Relaxed structures: CaMg3H8

In CaMg3H8, one Mg atom in 6 (site 1 of 2) was replaced by Ga or Au. All runs used one cell of 24 atoms, in which the atoms and the lattice relaxed.

CaMg3H8 (Immm), relaxed in r2SCAN+D3(BJ) (GPAW):
{"group": "Immm", "cell": {"a": 6.331, "b": 6.344, "c": 6.665}, "sites": [["Ca", "2c", 0, 0, 0.5], ["H", "4i", 0, 0, 0.1783], ["H", "4j", 0, 0.5, 0.3123], ["H", "8n", 0.223, 0.2979, 0], ["Mg", "2d", 0, 0.5, 0], ["Mg", "4e", 0.2419, 0, 0]]}

CaMg3H8 (Immm), relaxed in RPBE (SIESTA):
{"group": "Immm", "cell": {"a": 6.451, "b": 6.531, "c": 6.871}, "sites": [["Ca", "2c", 0, 0, 0.5], ["H", "4i", 0, 0, 0.1804], ["H", "4j", 0, 0.5, 0.3131], ["H", "8n", 0.2249, 0.299, 0], ["Mg", "2d", 0, 0.5, 0], ["Mg", "4e", 0.2415, 0, 0]]}

Ga substituting for Mg (site 1 of 2) in CaMg3H8 (Immm), 1 in 6, spin-polarized, relaxed in r2SCAN (VASP):
{"group": "Pmmm", "cell": {"a": 6.2, "b": 6.492, "c": 6.709}, "sites": [["Ca", "1c", 0, 0, 0.5], ["Ca", "1f", 0.5, 0.5, 0], ["Ga", "1d", 0.5, 0, 0.5], ["H", "2q", 0, 0, 0.1791], ["H", "2r", 0, 0.5, 0.3099], ["H", "2s", 0.5, 0, 0.2022], ["H", "2t", 0.5, 0.5, 0.3222], ["H", "4y", 0.2227, 0.2952, 0], ["H", "4z", 0.2914, 0.1979, 0.5], ["Mg", "1e", 0, 0.5, 0], ["Mg", "2i", 0.2417, 0, 0], ["Mg", "2l", 0.2532, 0.5, 0.5]]}

Ga substituting for Mg (site 1 of 2) in CaMg3H8 (Immm), 1 in 6, spin-polarized, relaxed in PBEsol (GPAW) (doubtful: it relaxed to a cell whose proportions differ from the given one's by over 8%):
{"group": "Pmmm", "cell": {"a": 6.203, "b": 6.484, "c": 6.68}, "sites": [["Ca", "1c", 0, 0, 0.5], ["Ca", "1f", 0.5, 0.5, 0], ["Ga", "1d", 0.5, 0, 0.5], ["H", "2q", 0, 0, 0.1799], ["H", "2r", 0, 0.5, 0.3086], ["H", "2s", 0.5, 0, 0.2031], ["H", "2t", 0.5, 0.5, 0.3216], ["H", "4y", 0.2239, 0.2953, 0], ["H", "4z", 0.2885, 0.1994, 0.5], ["Mg", "1e", 0, 0.5, 0], ["Mg", "2i", 0.243, 0, 0], ["Mg", "2l", 0.2519, 0.5, 0.5]]}

Ga substituting for Mg (site 1 of 2) in CaMg3H8 (Immm), 1 in 6, spin-polarized, relaxed in RPBE (SIESTA):
{"group": "Pmmm", "cell": {"a": 6.327, "b": 6.658, "c": 6.878}, "sites": [["Ca", "1c", 0, 0, 0.5], ["Ca", "1f", 0.5, 0.5, 0], ["Ga", "1d", 0.5, 0, 0.5], ["H", "2q", 0, 0, 0.181], ["H", "2r", 0, 0.5, 0.3104], ["H", "2s", 0.5, 0, 0.1997], ["H", "2t", 0.5, 0.5, 0.3197], ["H", "4y", 0.2251, 0.297, 0], ["H", "4z", 0.2851, 0.1992, 0.5], ["Mg", "1e", 0, 0.5, 0], ["Mg", "2i", 0.2419, 0, 0], ["Mg", "2l", 0.2534, 0.5, 0.5]]}

Au substituting for Mg (site 1 of 2) in CaMg3H8 (Immm), 1 in 6, relaxed in r2SCAN (VASP):
{"group": "Pmmm", "cell": {"a": 6.207, "b": 6.464, "c": 6.915}, "sites": [["Au", "1d", 0.5, 0, 0.5], ["Ca", "1c", 0, 0, 0.5], ["Ca", "1f", 0.5, 0.5, 0], ["H", "2q", 0, 0, 0.1805], ["H", "2r", 0, 0.5, 0.3207], ["H", "2s", 0.5, 0, 0.1741], ["H", "2t", 0.5, 0.5, 0.3212], ["H", "4y", 0.2194, 0.2992, 0], ["H", "4z", 0.3008, 0.1902, 0.5], ["Mg", "1e", 0, 0.5, 0], ["Mg", "2i", 0.2471, 0, 0], ["Mg", "2l", 0.2618, 0.5, 0.5]]}

Au substituting for Mg (site 1 of 2) in CaMg3H8 (Immm), 1 in 6, relaxed in PBEsol (GPAW) (doubtful: it relaxed to a cell whose proportions differ from the given one's by over 8%):
{"group": "Pmmm", "cell": {"a": 6.227, "b": 6.464, "c": 6.773}, "sites": [["Au", "1d", 0.5, 0, 0.5], ["Ca", "1c", 0, 0, 0.5], ["Ca", "1f", 0.5, 0.5, 0], ["H", "2q", 0, 0, 0.1803], ["H", "2r", 0, 0.5, 0.3169], ["H", "2s", 0.5, 0, 0.1876], ["H", "2t", 0.5, 0.5, 0.3199], ["H", "4y", 0.2215, 0.2983, 0], ["H", "4z", 0.298, 0.1919, 0.5], ["Mg", "1e", 0, 0.5, 0], ["Mg", "2i", 0.246, 0, 0], ["Mg", "2l", 0.26, 0.5, 0.5]]}

Au substituting for Mg (site 1 of 2) in CaMg3H8 (Immm), 1 in 6, relaxed in r2SCAN+D3(BJ) (GPAW):
{"group": "Pmmm", "cell": {"a": 6.199, "b": 6.433, "c": 6.853}, "sites": [["Au", "1d", 0.5, 0, 0.5], ["Ca", "1c", 0, 0, 0.5], ["Ca", "1f", 0.5, 0.5, 0], ["H", "2q", 0, 0, 0.1807], ["H", "2r", 0, 0.5, 0.3194], ["H", "2s", 0.5, 0, 0.1755], ["H", "2t", 0.5, 0.5, 0.3206], ["H", "4y", 0.2199, 0.299, 0], ["H", "4z", 0.2989, 0.1914, 0.5], ["Mg", "1e", 0, 0.5, 0], ["Mg", "2i", 0.2469, 0, 0], ["Mg", "2l", 0.2615, 0.5, 0.5]]}

Au substituting for Mg (site 1 of 2) in CaMg3H8 (Immm), 1 in 6, relaxed in RPBE (SIESTA):
{"group": "Pmmm", "cell": {"a": 6.301, "b": 6.644, "c": 7.097}, "sites": [["Au", "1d", 0.5, 0, 0.5], ["Ca", "1c", 0, 0, 0.5], ["Ca", "1f", 0.5, 0.5, 0], ["H", "2q", 0, 0, 0.1825], ["H", "2r", 0, 0.5, 0.3219], ["H", "2s", 0.5, 0, 0.1727], ["H", "2t", 0.5, 0.5, 0.3199], ["H", "4y", 0.2216, 0.3013, 0], ["H", "4z", 0.3011, 0.1868, 0.5], ["Mg", "1e", 0, 0.5, 0], ["Mg", "2i", 0.2484, 0, 0], ["Mg", "2l", 0.2615, 0.5, 0.5]]}
